Orthorhombic SrMgF4 from first principles

The starting structure is that of MgF2 (Pnma), with half of the Mg replaced by Sr in one ordered arrangement.

The geometry is from PBE (VASP, 520 eV cutoff) under symmetry constraints. Single-point runs followed with the hybrid HSE06@PBE (GPAW) and r2SCAN (VASP). Values from the machine-learned potential PET-MAD-S 1.6 follow a separate relaxation.

Computing times, on virtual CPUs of a shared server
Method | k-points | One run
PBE (VASP) | 7×4×4 | not given
r2SCAN (VASP) | 7×4×4 | not given
HSE06@PBE (GPAW) | 4×3×2 | 3.9 min on 2 CPUs
PET-MAD-S 1.6 | n/a | under 1 s on 1 CPU
One run is the wall time to compute the 12-atom cell from scratch, at fixed geometry with those k-points, plus any analysis of its bands, orbitals and charges, which differs between methods.

A machine-learned potential finds that this structure, once disturbed, distorts and gains at least 69 meV per atom.

The crystal is orthorhombic (Pmn21). Its primitive cell in extended XYZ format, in Å:
12
Lattice="3.7881 0 0 0 6.0442 0 0 0 6.836" pbc="T T T"
F 1.894 1.77 2.819
F 1.894 5.765 0.819
F 0 0.279 4.237
F 0 4.274 6.237
F 1.894 4.346 4.112
F 1.894 1.68 5.623
F 0 4.364 2.205
F 0 1.698 0.694
Mg 1.894 5.87 2.952
Mg 0 0.174 6.37
Sr 1.894 3.227 0.766
Sr 0 2.817 4.184

Mg has 7 F at 1.92 to 2.53 Å.

Property | Method and value
Band gap (eV) | PBE gives 6.05, HSE06@PBE gives 8.22, r2SCAN gives 6.88
Formation energy (eV/atom) | PBE gives −3.583, PET-MAD-S 1.6 gives −3.911
Volume per atom (Å³) | PBE gives 13.04, PET-MAD-S 1.6 gives 12.41
Harmonic-mean electron mass (m_e) | PBE gives 0.520
Harmonic-mean hole mass (m_e) | PBE gives 2.32

In PBE the gap is direct; the valence edge is mainly F p; the conduction edge is mainly Mg s and F s.

At 0 K, PET-MAD-S 1.6 finds it unstable, with imaginary vibration at the zone centre (down to 145i cm⁻¹).